Relaxed structures: TaNbN2

One point defect at a time was put into TaNbN2: N vacancy; Ta vacancy; N interstitial. The perfect cell has 36 atoms. Its lattice was held, and the atoms relaxed.

A neutral Ta vacancy in TaNbN2 (P-3m1), 36-atom cell, relaxed in r2SCAN (VASP):
{"group": "R-3m", "cell": {"a": 8.759, "c": 17.604}, "sites": [["N", "18h", 0.0974, 0.5487, 0.5843], ["N", "18h", 0.1107, 0.2214, 0.5869], ["N", "18h", 0.111, 0.5555, 0.9167], ["Nb", "3b", 0, 0, 0.5], ["Nb", "6c", 0, 0, 0.157], ["Nb", "18g", 0, 0.3357, 0.5], ["Ta", "6c", 0, 0, 0.3305], ["Ta", "18f", 0, 0.3342, 0]]}

A neutral Ta vacancy in TaNbN2 (P-3m1), 36-atom cell, relaxed in PBEsol (VASP):
{"group": "R-3m", "cell": {"a": 8.702, "c": 17.5}, "sites": [["N", "18h", 0.0983, 0.5491, 0.5836], ["N", "18h", 0.1105, 0.2209, 0.586], ["N", "18h", 0.1111, 0.2221, 0.2496], ["Nb", "3b", 0, 0, 0.5], ["Nb", "6c", 0, 0, 0.158], ["Nb", "18g", 0, 0.3351, 0.5], ["Ta", "6c", 0, 0, 0.3308], ["Ta", "18f", 0, 0.3334, 0]]}

A neutral N interstitial in TaNbN2 (P-3m1), 36-atom cell, relaxed in r2SCAN (VASP):
{"group": "R3m", "cell": {"a": 8.759, "c": 17.604}, "sites": [["N", "3a", 0, 0, 0.0165], ["N", "3a", 0, 0, 0.3104], ["N", "3a", 0, 0, 0.6412], ["N", "3a", 0, 0, 0.9393], ["N", "9b", 0.2173, 0.1086, 0.4816], ["N", "9b", 0.2191, 0.1095, 0.1421], ["N", "9b", 0.221, 0.4421, 0.48], ["N", "18c", 0.0001, 0.3306, 0.9758], ["Nb", "9b", 0.089, 0.5445, 0.7306], ["Nb", "9b", 0.1087, 0.5544, 0.0615], ["Nb", "9b", 0.1093, 0.2187, 0.7268], ["Ta", "9b", 0.0918, 0.5459, 0.5561], ["Ta", "9b", 0.1089, 0.2177, 0.2281], ["Ta", "9b", 0.1098, 0.5549, 0.2279]]}

A neutral N interstitial in TaNbN2 (P-3m1), 36-atom cell, relaxed in PBEsol (VASP):
{"group": "R3m", "cell": {"a": 8.702, "c": 17.5}, "sites": [["N", "3a", 0, 0, 0.3089], ["N", "3a", 0, 0, 0.6068], ["N", "3a", 0, 0, 0.6834], ["N", "3a", 0, 0, 0.977], ["N", "9b", 0.2168, 0.1084, 0.1475], ["N", "9b", 0.218, 0.109, 0.809], ["N", "9b", 0.2214, 0.4428, 0.1455], ["N", "18c", 0.0005, 0.3313, 0.643], ["Nb", "9b", 0.0906, 0.5453, 0.3975], ["Nb", "9b", 0.1097, 0.5549, 0.728], ["Nb", "9b", 0.11, 0.22, 0.3934], ["Ta", "9b", 0.0936, 0.5468, 0.2227], ["Ta", "9b", 0.1096, 0.2191, 0.8949], ["Ta", "9b", 0.11, 0.555, 0.8946]]}
